Crystal record: TaFeTe2 (P3m1)

The starting structure is a calculated one from the Alexandria database (agm003178628).

Method
Structure relaxed by r2SCAN+D3(BJ) in our DFT code. Also run on that structure: PBEsol+SOC (VASP). Relaxed separately: rVV10 (our DFT code).

Computing times, on virtual CPUs of a shared AMD EPYC server
Method | k-points | One run
r2SCAN+D3(BJ) (our DFT code) | 10×10×5 | 64 s on 1 CPU
r2SCAN+D3(BJ) (GPAW) | 10×10×5 | not given
rVV10 (our DFT code) | 10×10×5 | 54 s on 1 CPU
PBEsol+SOC (VASP) | 10×10×5 | not given
r2SCAN+rVV10 (our DFT code) | 10×10×5 | 56 s on 1 CPU
TASK (VASP) | 10×10×5 | not given
HSEsol (VASP) | 6×6×3 | not given
HSE06+D3(BJ) (our DFT code) | 10×10×5 | 2.2 min on 8 CPUs
One run is the wall time to compute the 4-atom cell from scratch, at fixed geometry with those k-points, plus any analysis of its bands, orbitals and charges, which differs between methods.

r2SCAN+D3(BJ) tends to overstate a metal's moments. Bulk TaFeTe2 was computed with parallel spins. At its relaxed geometry under rVV10, the lower of two antiparallel starts ends within 15 meV per magnetic atom, so the true order is left open. That test may not hold for r2SCAN+D3(BJ), which finds much larger moments. The k-mesh alone can make changes of about 3% in the density of states, so its trend here is hardly resolved.

Structure
The crystal is trigonal (P3m1). Its primitive cell in fractional coordinates:
a, b, c = 4.055, 4.055, 6.811 Å; α, β, γ = 90°, 90°, 60°
Fe 0.9984 0.9984 0.0054
Te 0.9984 0.9984 0.6251
Te 0.3318 0.3318 0.147
Ta 0.6651 0.6651 0.867

Properties
Formation energy (eV/atom): r2SCAN+D3(BJ) gives −0.214, rVV10 gives −0.164
Spin moment per atom (μB): r2SCAN+D3(BJ) gives 0.24, rVV10 gives 0.22, PBEsol+SOC gives 0.19
Volume per atom (Å³): r2SCAN+D3(BJ) gives 24.24, rVV10 gives 24.90
Bulk modulus (GPa): rVV10 gives 48

It has no band gap in r2SCAN+D3(BJ), and the states at the Fermi level are mainly Fe d. r2SCAN-L in the program VASP has no result, as it failed a test of convergence.

Stability
At 0 K, rVV10 finds no imaginary vibration at the zone centre.